Tetragonal Fe2PtNi2 from first principles

This crystal was modelled from Fe2CoNi2 (Fmm2; itself made from Fe by substitution) by replacing Co by Pt.

How was it computed?
The geometry is from PBEsol (VASP, 500 eV cutoff) under symmetry constraints. Single-point runs followed with rSCAN (VASP). Values from the machine-learned potential PET-OMat-S follow a separate relaxation.

Computing times, on virtual CPUs of a shared server
Method | k-points | One run
PBEsol (VASP) | 14×14×14 | 1.8 min on 8 CPUs
rSCAN (VASP) | 14×14×14 | 8.8 min on 12 CPUs
PET-OMat-S | n/a | under 1 s on 1 CPU
One run is the wall time to compute the 5-atom cell from scratch, at fixed geometry with those k-points, plus any analysis of its bands, orbitals and charges, which differs between methods.

The density of states is a broadened average over interpolated bands, and can be 20% or more from the value at the Fermi level itself. Bulk Fe2PtNi2 was computed with parallel spins. At its relaxed geometry under PBEsol, one antiparallel start ends within 15 meV per magnetic atom, so the true order is left open.

What does the calculation predict?
Formation energy (eV/atom): PBEsol gives −0.070, PET-OMat-S gives −0.092
Spin moment per atom (μB): PBEsol gives 1.37, rSCAN gives 1.50
Volume per atom (Å³): PBEsol gives 11.82, PET-OMat-S gives 12.30
Bulk modulus (GPa): PET-OMat-S gives 190
Density of states at E_F (states/eV per atom): PBEsol gives 0.73, rSCAN gives 0.64

It has no band gap in PBEsol, and the states at the Fermi level are mainly Fe d and Ni d. The force field EAM has no result, as it relaxes the crystal to another structure.

What is known of its stability?
At 0 K, PET-OMat-S finds no imaginary vibration in a supercell of 80 atoms.

Where are the atoms?
data_Fe2PtNi2
_symmetry_space_group_name_H-M 'I4mm'
_symmetry_Int_Tables_number 107
_cell_length_a 2.59
_cell_length_b 2.59
_cell_length_c 17.617
_cell_angle_alpha 90
_cell_angle_beta 90
_cell_angle_gamma 90
loop_
_atom_site_label
_atom_site_fract_x
_atom_site_fract_y
_atom_site_fract_z
Fe1 0 0 0.3926
Fe2 0 0 0.2023
Pt1 0 0 0.9998
Ni1 0 0 0.7973
Ni2 0 0 0.608